Crystal record: In2Ga3AsN4 (P1)

This crystal was built from In2Ga3As5 (C2; itself made from GaAs by substitution) by replacing 80% of the As by N in an ordered pattern.

How was it computed?
Structure relaxed by PBEsol in a DFT program. Also run on that structure: the hybrid HSE06+D3(BJ). Relaxed separately: the machine-learned potential PET-MAD-S 1.6.

Computing times, on virtual CPUs of a shared Intel Xeon (Granite Rapids) server
Method | k-points | One run
PBEsol | 5×5×4 | 2.1 min on 1 CPU
r2SCAN | 5×5×4 | 2.4 min on 1 CPU
HSE06+D3(BJ) | 3×3×2 | 5.1 min on 1 CPU
PET-MAD-S 1.6 | n/a | under 1 s on 1 CPU
One run is the wall time to compute the 10-atom cell from scratch, at fixed geometry with those k-points, plus any analysis of its bands, orbitals and charges, which differs between methods.

What does the calculation predict?
Method | Band gap (eV) | Formation energy (eV/atom) | Volume per atom (Å³) | Bulk modulus (GPa)
PBEsol | 0.22 | −0.193 | 14.74 | 133
HSE06+D3(BJ) | 1.21 | n/a | n/a | n/a
PET-MAD-S 1.6 | n/a | −0.287 | 14.84 | 133

The PBEsol gap is so narrow that the bands may be crossed or inverted.

What is known of its stability?
At 0 K, PBEsol finds no imaginary vibration at the zone centre. Its PBEsol energy of mixing from In2Ga3As5 and In2Ga3N5 in the C2 structure is +114 meV/atom.

Where are the atoms?
data_In2Ga3AsN4
_symmetry_space_group_name_H-M 'P1'
_symmetry_Int_Tables_number 1
_cell_length_a 4.966
_cell_length_b 5.934
_cell_length_c 5.982
_cell_angle_alpha 81.21
_cell_angle_beta 66.2
_cell_angle_gamma 66.05
loop_
_atom_site_label
_atom_site_fract_x
_atom_site_fract_y
_atom_site_fract_z
Ga1 0.0621 0.2733 0.0904
Ga2 0.3789 0.7035 0.8635
Ga3 0.1374 0.4939 0.5438
N1 0.0003 0.0049 0.9811
N2 0.7378 0.785 0.6228
As1 0.5386 0.5794 0.2009
N3 0.3225 0.4069 0.8
N4 0.1464 0.214 0.3966
In1 0.7966 0.1059 0.7012
In2 0.6294 0.9332 0.2997